ZnPb4S4Se (P1)

ZnPb4S4Se was derived from Cd5S4Se (I-4; itself made from CdS by substitution) by replacing 20% of the Cd by Zn in an ordered pattern, then replacing Cd by Pb.

VASP relaxed the cell in HSE06, with PBE PAW potentials (S, Zn, Se, Pb_d), a 450 eV cutoff, Gaussian smearing of 0.02 eV, 25% exact exchange screened at 0.2 1/Å, and energies, forces and stresses corrected to twice the k-points along each axis by r2SCAN's change. A copy was also relaxed with r2SCAN (VASP) and the machine-learned potential PET-OMat-S.

Computing times, on virtual CPUs of a shared AMD EPYC server
Method | k-points | One run
HSE06 (VASP) | 3×3×2 | 10 min on 16 CPUs
r2SCAN (VASP) | 6×6×4 | 6.2 min on 16 CPUs
B1WC (VASP) | 3×3×2 | 6 min on 16 CPUs
PET-OMat-S | n/a | under 1 s on 1 CPU
One run is the wall time to compute the 10-atom cell from scratch, at fixed geometry with those k-points, plus any analysis of its bands, orbitals and charges, which differs between methods. Semilocal runs correct the energies, forces and stresses of HSE06 (VASP) for a coarse k-mesh, and a single run's time leaves them out.

The cell's proportions changed by 89% as it relaxed. Spin-orbit coupling is left out of the properties listed below, though the crystal holds Pb. The formation energy's elemental references include the S8 molecule. The HSE06 k-mesh is coarse, which can put its gap about 0.1 eV off.

The crystal is triclinic, P1 (No. 1), with a = 4.383 Å, b = 7.189 Å, c = 9.155 Å, α = 75.6°, β = 76.7°, γ = 72.4°. Its sites are S (0.388, 0.896, 0.694), (0.580, 0.299, 0.908), (0.796, 0.683, 0.040), (0.962, 0.105, 0.298); Se (0.120, 0.518, 0.556); Zn (0.764, 0.600, 0.807); Pb (0.116, 0.994, 0.994), (0.301, 0.406, 0.185), (0.503, 0.804, 0.410), (0.721, 0.196, 0.607).

At 0 K, PET-OMat-S finds no imaginary vibration in a supercell of 40 atoms.

Property | Method and value
Band gap (eV) | HSE06 gives 1.55, r2SCAN gives 1.25
Formation energy (eV/atom) | HSE06 gives −0.562, r2SCAN gives −0.657, PET-OMat-S gives −0.531
Volume per atom (Å³) | HSE06 gives 26.25, r2SCAN gives 26.18, PET-OMat-S gives 26.82
Bulk modulus (GPa) | PET-OMat-S gives 31

In HSE06 the gap is indirect; the conduction edge is mainly Pb p. PBEsol in the program GPAW disagrees on the band gap, giving 0.66 eV.